Relaxed structures: LaCu2Ga3

In LaCu2Ga3, every Ga atom was replaced by Si, Ni, In or Sn. Each began in the structure of LaCu2Ga3, and the atoms and the lattice relaxed within its symmetry.

LaCu2Ga3 (P6/mmm), relaxed in PBEsol (our DFT code):
{"group": "P6/mmm", "cell": {"a": 5.362, "c": 4.071}, "sites": [["Cu", "2c", "1/3", "2/3", 0], ["Ga", "3g", 0, 0.5, 0.5], ["La", "1a", 0, 0, 0]]}

LaCu2Ga3 (P6/mmm), relaxed in optB86b-vdW (VASP):
{"group": "P6/mmm", "cell": {"a": 5.407, "c": 4.107}, "sites": [["Cu", "2c", "1/3", "2/3", 0], ["Ga", "3g", 0, 0.5, 0.5], ["La", "1a", 0, 0, 0]]}

LaCu2Ga3 (P6/mmm), relaxed in SG4 (VASP):
{"group": "P6/mmm", "cell": {"a": 5.359, "c": 4.081}, "sites": [["Cu", "2c", "1/3", "2/3", 0], ["Ga", "3g", 0, 0.5, 0.5], ["La", "1a", 0, 0, 0]]}

LaCu2Ga3 (P6/mmm), relaxed in HSEsol (our DFT code):
{"group": "P6/mmm", "cell": {"a": 5.363, "c": 4.1}, "sites": [["Cu", "2c", "1/3", "2/3", 0], ["Ga", "3g", 0, 0.5, 0.5], ["La", "1a", 0, 0, 0]]}

LaCu2Ga3 (P6/mmm), relaxed in LDA (CP2K):
{"group": "P6/mmm", "cell": {"a": 5.338, "c": 4.023}, "sites": [["Cu", "2c", "1/3", "2/3", 0], ["Ga", "3g", 0, 0.5, 0.5], ["La", "1a", 0, 0, 0]]}

LaCu2Si3 (P6/mmm), relaxed in optB86b-vdW (VASP):
{"group": "P6/mmm", "cell": {"a": 5.32, "c": 3.966}, "sites": [["Cu", "2c", "1/3", "2/3", 0], ["La", "1a", 0, 0, 0], ["Si", "3g", 0, 0.5, 0.5]]}

LaCu2Si3 (P6/mmm), relaxed in SG4 (VASP):
{"group": "P6/mmm", "cell": {"a": 5.258, "c": 3.935}, "sites": [["Cu", "2c", "1/3", "2/3", 0], ["La", "1a", 0, 0, 0], ["Si", "3g", 0, 0.5, 0.5]]}

LaCu2Si3 (P6/mmm), relaxed in r2SCAN (our DFT code):
{"group": "P6/mmm", "cell": {"a": 5.3, "c": 3.961}, "sites": [["Cu", "2c", "1/3", "2/3", 0], ["La", "1a", 0, 0, 0], ["Si", "3g", 0, 0.5, 0.5]]}

LaCu2Si3 (P6/mmm), relaxed in HSEsol (our DFT code):
{"group": "P6/mmm", "cell": {"a": 5.272, "c": 3.944}, "sites": [["Cu", "2c", "1/3", "2/3", 0], ["La", "1a", 0, 0, 0], ["Si", "3g", 0, 0.5, 0.5]]}

LaCu2Si3 (P6/mmm), relaxed in HSE06 (our DFT code):
{"group": "P6/mmm", "cell": {"a": 5.313, "c": 3.987}, "sites": [["Cu", "2c", "1/3", "2/3", 0], ["La", "1a", 0, 0, 0], ["Si", "3g", 0, 0.5, 0.5]]}

LaCu2Si3 (P6/mmm), relaxed in LDA (CP2K):
{"group": "P6/mmm", "cell": {"a": 5.257, "c": 3.9}, "sites": [["Cu", "2c", "1/3", "2/3", 0], ["La", "1a", 0, 0, 0], ["Si", "3g", 0, 0.5, 0.5]]}

LaCu2Ni3 (P6/mmm), relaxed in PBEsol (our DFT code):
{"group": "P6/mmm", "cell": {"a": 5.008, "c": 3.911}, "sites": [["Cu", "2c", "1/3", "2/3", 0], ["La", "1a", 0, 0, 0], ["Ni", "3g", 0, 0.5, 0.5]]}

LaCu2Ni3 (P6/mmm), relaxed in optB86b-vdW (VASP):
{"group": "P6/mmm", "cell": {"a": 5.056, "c": 3.941}, "sites": [["Cu", "2c", "1/3", "2/3", 0], ["La", "1a", 0, 0, 0], ["Ni", "3g", 0, 0.5, 0.5]]}

LaCu2Ni3 (P6/mmm), relaxed in HSEsol (our DFT code):
{"group": "P6/mmm", "cell": {"a": 5.008, "c": 3.901}, "sites": [["Cu", "2c", "1/3", "2/3", 0], ["La", "1a", 0, 0, 0], ["Ni", "3g", 0, 0.5, 0.5]]}

LaCu2Ni3 (P6/mmm), relaxed in LDA (CP2K):
{"group": "P6/mmm", "cell": {"a": 4.961, "c": 3.883}, "sites": [["Cu", "2c", "1/3", "2/3", 0], ["La", "1a", 0, 0, 0], ["Ni", "3g", 0, 0.5, 0.5]]}

LaCu2In3 (P6/mmm), relaxed in optB86b-vdW (VASP):
{"group": "P6/mmm", "cell": {"a": 5.896, "c": 4.261}, "sites": [["Cu", "2c", "1/3", "2/3", 0], ["In", "3g", 0, 0.5, 0.5], ["La", "1a", 0, 0, 0]]}

LaCu2In3 (P6/mmm), relaxed in SG4 (VASP):
{"group": "P6/mmm", "cell": {"a": 5.841, "c": 4.229}, "sites": [["Cu", "2c", "1/3", "2/3", 0], ["In", "3g", 0, 0.5, 0.5], ["La", "1a", 0, 0, 0]]}

LaCu2In3 (P6/mmm), relaxed in r2SCAN (our DFT code):
{"group": "P6/mmm", "cell": {"a": 5.899, "c": 4.257}, "sites": [["Cu", "2c", "1/3", "2/3", 0], ["In", "3g", 0, 0.5, 0.5], ["La", "1a", 0, 0, 0]]}

LaCu2In3 (P6/mmm), relaxed in HSEsol (our DFT code):
{"group": "P6/mmm", "cell": {"a": 5.825, "c": 4.245}, "sites": [["Cu", "2c", "1/3", "2/3", 0], ["In", "3g", 0, 0.5, 0.5], ["La", "1a", 0, 0, 0]]}

LaCu2In3 (P6/mmm), relaxed in HSE06 (our DFT code):
{"group": "P6/mmm", "cell": {"a": 5.896, "c": 4.313}, "sites": [["Cu", "2c", "1/3", "2/3", 0], ["In", "3g", 0, 0.5, 0.5], ["La", "1a", 0, 0, 0]]}

LaCu2In3 (P6/mmm), relaxed in LDA (CP2K):
{"group": "P6/mmm", "cell": {"a": 5.817, "c": 4.163}, "sites": [["Cu", "2c", "1/3", "2/3", 0], ["In", "3g", 0, 0.5, 0.5], ["La", "1a", 0, 0, 0]]}

LaCu2Sn3 (P6/mmm), unstable to distortion according to a learned potential, relaxed in optB86b-vdW (VASP):
{"group": "P6/mmm", "cell": {"a": 6.154, "c": 4.141}, "sites": [["Cu", "2c", "1/3", "2/3", 0], ["La", "1a", 0, 0, 0], ["Sn", "3g", 0, 0.5, 0.5]]}

LaCu2Sn3 (P6/mmm), unstable to distortion according to a learned potential, relaxed in SG4 (VASP):
{"group": "P6/mmm", "cell": {"a": 6.083, "c": 4.113}, "sites": [["Cu", "2c", "1/3", "2/3", 0], ["La", "1a", 0, 0, 0], ["Sn", "3g", 0, 0.5, 0.5]]}

LaCu2Sn3 (P6/mmm), unstable to distortion according to a learned potential, relaxed in r2SCAN (our DFT code):
{"group": "P6/mmm", "cell": {"a": 6.151, "c": 4.14}, "sites": [["Cu", "2c", "1/3", "2/3", 0], ["La", "1a", 0, 0, 0], ["Sn", "3g", 0, 0.5, 0.5]]}

LaCu2Sn3 (P6/mmm), unstable to distortion according to a learned potential, relaxed in HSEsol (our DFT code):
{"group": "P6/mmm", "cell": {"a": 6.072, "c": 4.145}, "sites": [["Cu", "2c", "1/3", "2/3", 0], ["La", "1a", 0, 0, 0], ["Sn", "3g", 0, 0.5, 0.5]]}

LaCu2Sn3 (P6/mmm), unstable to distortion according to a learned potential, relaxed in HSE06 (our DFT code):
{"group": "P6/mmm", "cell": {"a": 6.142, "c": 4.202}, "sites": [["Cu", "2c", "1/3", "2/3", 0], ["La", "1a", 0, 0, 0], ["Sn", "3g", 0, 0.5, 0.5]]}

LaCu2Sn3 (P6/mmm), unstable to distortion according to a learned potential, relaxed in LDA (CP2K):
{"group": "P6/mmm", "cell": {"a": 6.057, "c": 4.067}, "sites": [["Cu", "2c", "1/3", "2/3", 0], ["La", "1a", 0, 0, 0], ["Sn", "3g", 0, 0.5, 0.5]]}

LaCu2Sn3 (P6/mmm), held on the lattice of LaCu2Ga3, relaxed in PBEsol (our DFT code):
{"group": "P6/mmm", "cell": {"a": 5.362, "c": 4.071}, "sites": [["Cu", "2c", "1/3", "2/3", 0], ["La", "1a", 0, 0, 0], ["Sn", "3g", 0, 0.5, 0.5]]}

LaCu2Sn3 (P6/mmm), held on the lattice of LaCu2Ga3, relaxed in optB86b-vdW (VASP):
{"group": "P6/mmm", "cell": {"a": 5.407, "c": 4.107}, "sites": [["Cu", "2c", "1/3", "2/3", 0], ["La", "1a", 0, 0, 0], ["Sn", "3g", 0, 0.5, 0.5]]}

LaCu2Sn3 (P6/mmm), held on the lattice of LaCu2Ga3, relaxed in SG4 (VASP):
{"group": "P6/mmm", "cell": {"a": 5.359, "c": 4.081}, "sites": [["Cu", "2c", "1/3", "2/3", 0], ["La", "1a", 0, 0, 0], ["Sn", "3g", 0, 0.5, 0.5]]}

LaCu2Sn3 (P6/mmm), held on the lattice of LaCu2Ga3, relaxed in r2SCAN (our DFT code):
{"group": "P6/mmm", "cell": {"a": 5.401, "c": 4.103}, "sites": [["Cu", "2c", "1/3", "2/3", 0], ["La", "1a", 0, 0, 0], ["Sn", "3g", 0, 0.5, 0.5]]}

LaCu2Sn3 (P6/mmm), held on the lattice of LaCu2Ga3, relaxed in HSEsol (our DFT code):
{"group": "P6/mmm", "cell": {"a": 5.363, "c": 4.099}, "sites": [["Cu", "2c", "1/3", "2/3", 0], ["La", "1a", 0, 0, 0], ["Sn", "3g", 0, 0.5, 0.5]]}

LaCu2Sn3 (P6/mmm), held on the lattice of LaCu2Ga3, relaxed in HSE06 (our DFT code):
{"group": "P6/mmm", "cell": {"a": 5.425, "c": 4.154}, "sites": [["Cu", "2c", "1/3", "2/3", 0], ["La", "1a", 0, 0, 0], ["Sn", "3g", 0, 0.5, 0.5]]}

LaCu2Sn3 (P6/mmm), held on the lattice of LaCu2Ga3, relaxed in LDA (CP2K):
{"group": "P6/mmm", "cell": {"a": 5.337, "c": 4.023}, "sites": [["Cu", "2c", "1/3", "2/3", 0], ["La", "1a", 0, 0, 0], ["Sn", "3g", 0, 0.5, 0.5]]}
